Trigonal Ir3Cu2 from first principles

The starting structure is a calculated one from the Alexandria database (agm003193505).

How was it computed?
We optimised the atoms and lattice with plane-wave r2SCAN in our DFT code, keeping the symmetry. We then ran the hybrid HSE06 (our DFT code) on the result. For comparison we relaxed it with PBEsol (our DFT code) and the machine-learned potential MACE-MPA-0.

Computing times, on virtual CPUs of a shared AMD EPYC server
Method | k-points | One run
r2SCAN (our DFT code) | 16×16×16 | 2.5 min on 1 CPU
r2SCAN (VASP) | 16×16×16 | not given
PBEsol (our DFT code) | 16×16×16 | 91 s on 1 CPU
r2SCAN+SOC (our DFT code) | 16×16×16 | 89 s on 4 CPUs
HSE06 (our DFT code) | 15×15×15 | 66 s on 16 CPUs
HSE12s (our DFT code) | 15×15×15 | 46 s on 16 CPUs
MACE-MPA-0 | n/a | under 1 s on 1 CPU
One run is the wall time to compute the 5-atom cell from scratch, at fixed geometry with those k-points, plus any analysis of its bands, orbitals and charges, which differs between methods.

HSE06 tends to make a metal's bands too wide and its moments too large, so a GGA is often nearer to measurement. The density of states is a broadened average over interpolated bands, and can be 20% or more from the value at the Fermi level itself.

Where are the atoms?
Trigonal, R-3m (No. 166, hexagonal axes), with a = 2.687 Å, c = 32.002 Å
Cu 6c (0, 0, 0.3993)
Ir 3a (0, 0, 0), 6c (0, 0, 0.2008)

What does the calculation predict?
Property | Method and value
Formation energy (eV/atom) | r2SCAN gives 0.078, PBEsol gives 0.093, MACE-MPA-0 gives 0.080
Volume per atom (Å³) | r2SCAN gives 13.34, PBEsol gives 13.19, MACE-MPA-0 gives 13.66
Bulk modulus (GPa) | PBEsol gives 287, MACE-MPA-0 gives 271
Density of states at E_F (states/eV per atom) | r2SCAN gives 0.90, HSE06 gives 0.66, PBEsol gives 0.93
Shear modulus (GPa) | PBEsol gives 131, MACE-MPA-0 gives 115
Debye temperature from elasticity (K) | PBEsol gives 383, MACE-MPA-0 gives 361
Highest phonon at Γ (cm⁻¹) | PBEsol gives 255, MACE-MPA-0 gives 226

It has no band gap in r2SCAN, and the states at the Fermi level are mainly Ir d. It has none in HSE06 or HSE12s either.

What is known of its stability?
At 0 K, PBEsol finds no imaginary vibration at the zone centre. In r2SCAN it is unstable against its elements.